Relaxed structures from a DFT study of P on Cd's site in CdS (P63mc)

They can include metastable forms and reference structures, such as a clean host or a free molecule. Learned potentials proposed many of the starting structures, and made any amorphous part.

A periodic cell (Cd23PS24, charge +2, net moment 1 μB), relaxed in DD-RSH-CAM:
48
Lattice="8.2872 0 -6.7361 -4.1436 7.1769 -6.7361 4.1436 7.1769 6.7361" pbc="T T T"
Cd 4.147 4.79 -10.105
Cd 2.078 8.373 -10.048
Cd 6.235 8.377 -10.044
S 4.128 4.785 -7.567
S 6.208 8.307 -7.522
S 2.003 8.392 -7.525
Cd 4.145 2.451 -6.679
Cd 6.168 5.924 -6.683
Cd 2.049 5.982 -6.714
Cd 8.276 9.544 -6.714
Cd 4.128 9.56 -6.702
Cd 6.272 13.134 -6.682
S 4.162 2.389 -4.162
S 8.299 2.395 -4.208
S -2.06 6 -4.162
S 2.076 5.975 -4.173
S 6.241 5.967 -4.183
S -0.017 9.568 -4.18
S 4.15 9.575 -4.165
S 8.306 9.576 -4.172
S 6.232 13.19 -4.183
Cd 0.011 4.742 -3.502
Cd 4.156 4.796 -3.368
Cd 2.072 8.376 -3.371
Cd 6.23 8.372 -3.375
Cd 0.014 11.96 -3.368
Cd 4.159 11.977 -3.372
Cd 8.288 4.794 -3.311
S 1.712 1.391 -0.803
S -0.006 4.377 -0.811
S 4.148 4.787 -0.829
S 8.33 4.811 -0.788
S 2.024 8.288 -0.825
S 6.292 8.375 -0.828
S 10.702 8.573 -0.811
S -0.006 11.945 -0.83
S 4.09 12.023 -0.825
Cd 4.132 9.559 -0.152
P -0.012 2.387 -0.042
Cd 6.227 5.987 0.024
Cd 4.112 2.451 0.057
Cd 2.11 5.929 0.057
Cd 2.006 13.129 0.059
S 4.152 9.572 2.405
S 2.065 5.975 2.575
S 6.217 5.995 2.566
Cd 2.119 8.398 3.23
Cd 6.184 8.4 3.24

A periodic cell (Cd23PS24, charge +1), relaxed in DD-RSH-CAM:
48
Lattice="8.2872 0 -6.7361 -4.1436 7.1769 -6.7361 4.1436 7.1769 6.7361" pbc="T T T"
Cd 4.165 4.822 -10.111
Cd 2.077 8.382 -9.928
Cd 6.226 8.367 -9.918
S 4.15 4.781 -7.568
S 6.272 8.256 -7.392
S 1.93 8.375 -7.401
Cd 4.135 9.565 -6.807
Cd 4.213 2.412 -6.737
Cd -2.138 6.033 -6.732
Cd 2.058 5.952 -6.707
Cd 6.31 13.242 -6.65
Cd 6.237 5.847 -6.649
S 4.192 2.361 -4.207
S -2.058 6.035 -4.204
S 2.093 5.956 -4.167
S 4.149 9.572 -4.215
S 8.308 9.6 -4.166
S 6.261 5.94 -4.14
S -0.043 9.557 -4.137
S 6.234 13.214 -4.142
S 8.3 2.389 -3.7
Cd -0.009 4.742 -3.568
Cd 4.17 4.755 -3.376
Cd 2.074 8.377 -3.417
Cd 6.223 8.365 -3.424
Cd 4.153 11.97 -3.418
Cd 8.3 4.782 -3.187
S 10.714 8.575 -0.951
S 1.707 1.408 -0.931
S -0.017 4.365 -0.943
S 2.028 8.28 -0.862
S 6.302 8.38 -0.868
S 4.083 12.035 -0.862
S 4.138 4.773 -0.834
S -0.013 11.969 -0.831
S 8.355 4.893 -0.66
Cd 4.138 9.565 -0.215
P -0.016 2.39 -0.085
Cd 2.048 5.891 -0.002
Cd 6.195 6.002 0.032
Cd 0.025 9.572 0.031
Cd 4.013 2.436 0.091
S 4.151 9.569 2.325
S 2.026 5.958 2.526
S 6.186 5.983 2.572
Cd 2.121 8.38 3.16
Cd 6.192 8.411 3.178
Cd 4.11 4.784 3.362
